Relaxed structures: YGaPb

Films of YGaPb with (10-10) faces were cut to different thicknesses. Each has the bulk's composition, and bare surfaces. Indices refer to the conventional cell of the ordered crystal (P-62m). The in-plane lattice was held at the bulk's, and all atoms relaxed.

The (10-10) surface of YGaPb (P-62m), 6.6 Å film, relaxed in PBEsol (GPAW):
9
Lattice="7.6662 0 0 0 4.232 0 0 0 18.0935" pbc="T T F"
Ga 0.102 0 6.661
Y 2.233 2.116 6.72
Pb 4.902 0 7.108
Pb 1.638 0 9.047
Ga 3.932 2.116 9.047
Y 6.789 2.116 9.047
Pb 4.902 0 10.985
Ga 0.102 0 11.433
Y 2.233 2.116 11.374

The (10-10) surface of YGaPb (P-62m), 13.3 Å film, relaxed in PBEsol (GPAW):
18
Lattice="7.6662 0 0 0 4.232 0 0 0 24.7326" pbc="T T F"
Ga 0.028 0 6.799
Y 2.146 2.116 6.77
Pb 4.828 0 6.96
Ga 3.916 2.116 8.988
Y 6.79 2.116 9.031
Pb 1.723 0 9.143
Pb 4.945 0 10.806
Ga 0.035 0 11.341
Y 2.421 2.116 11.563
Y 6.254 2.116 13.17
Ga 3.868 0 13.391
Pb 1.112 0 13.926
Pb 5.556 0 15.59
Ga 0.083 2.116 15.745
Y 2.957 2.116 15.702
Pb 0.995 0 17.773
Ga 3.861 0 17.933
Y 5.979 2.116 17.962

The (10-10) surface of YGaPb (P-62m), 19.9 Å film, relaxed in PBEsol (GPAW):
27
Lattice="7.6662 0 0 0 4.232 0 0 0 31.3717" pbc="T T F"
Ga 7.665 0 6.81
Y 2.102 2.116 6.764
Pb 4.806 0 6.962
Ga 3.892 2.116 8.969
Pb 1.711 0 9.149
Y 6.77 2.116 9.066
Pb 4.896 0 10.81
Ga 7.656 0 11.318
Y 2.426 2.116 11.584
Y 6.231 2.116 13.194
Ga 3.895 0 13.437
Pb 1.14 0 13.849
Pb 5.55 0 15.686
Ga 0.071 2.116 15.686
Y 2.992 2.116 15.686
Pb 1.14 0 17.522
Ga 3.895 0 17.935
Y 6.231 2.116 18.178
Y 2.426 2.116 19.787
Ga 7.656 0 20.053
Pb 4.896 0 20.561
Pb 1.711 0 22.223
Y 6.77 2.116 22.305
Ga 3.892 2.116 22.402
Pb 4.806 0 24.409
Ga 7.665 0 24.562
Y 2.102 2.116 24.608
